Computed properties of SnGeS2 (P4mm)

This crystal was modelled from SnGeO2 (Cmc21; itself made from SnO by substitution) by replacing O by S.

Method
VASP relaxed the cell in rev-vdW-DF2, with PBE PAW potentials (S, Ge_d, Sn_d), a 520 eV cutoff, Gaussian smearing of 0.1 eV. That geometry also served for the hybrid HSE06@PBE (GPAW) and rSCAN (GPAW).

Computing times, on virtual CPUs of a shared server
Method | k-points | One run
rev-vdW-DF2 (VASP) | 6×6×5 | not given
rSCAN (GPAW) | 6×6×5 | 1.7 min on 2 CPUs
HSE06@PBE (GPAW) | 3×3×3 | 26 s on 2 CPUs
One run is the wall time to compute the 4-atom cell from scratch, at fixed geometry with those k-points, plus any analysis of its bands, orbitals and charges, which differs between methods.

The cell's proportions changed by 43% as it relaxed. A machine-learned potential finds that this structure, once disturbed, distorts and gains at least 162 meV per atom. The formation energy's elemental references include the S8 molecule.

Properties
Property | Method and value
Band gap (eV) | rev-vdW-DF2 gives 0.27, HSE06@PBE gives 0.58, rSCAN gives 0.36
Formation energy (eV/atom) | rev-vdW-DF2 gives −0.323
Volume per atom (Å³) | rev-vdW-DF2 gives 23.20
Highest TO phonon at Γ (cm⁻¹) | rev-vdW-DF2 gives 204

Stability
The polar vibrations of monochalcogenides of Ge, Sn or Pb are sensitive to the pseudopotential, the basis and, with a narrow gap or none, the k-mesh. Under one functional, two programs can differ on them by tens of cm⁻¹, and even on whether the cell is stable, so a difference between methods needn't come from the functional. At 0 K, rev-vdW-DF2 finds it unstable, with imaginary vibration at the zone centre (down to 66i cm⁻¹).

Structure
The crystal is tetragonal (P4mm). Its primitive cell in fractional coordinates:
a, b, c = 4.75, 4.75, 4.114 Å; α, β, γ = 90°, 90°, 90°
S 0 0.5 0.5209
S 0.5 0 0.5209
Ge 0.5 0.5 0.7641
Sn 0 0 0.1941

Sn has 4 S at 2.73 Å; Ge has 4 S at 2.58 Å.